Relaxed structures: AlSb

The crystal structure of AlSb was changed from zinc blende to Cmcm, rocksalt or wurtzite. The composition was held, and the atoms and the lattice relaxed within each structure's symmetry.

AlSb (Cmcm), relaxed in PBE (VASP):
{"group": "Cmcm", "cell": {"a": 5.658, "b": 6.481, "c": 5.248}, "sites": [["Al", "4c", 0, 0.3737, 0.75], ["Sb", "4c", 0, 0.1925, 0.25]]}
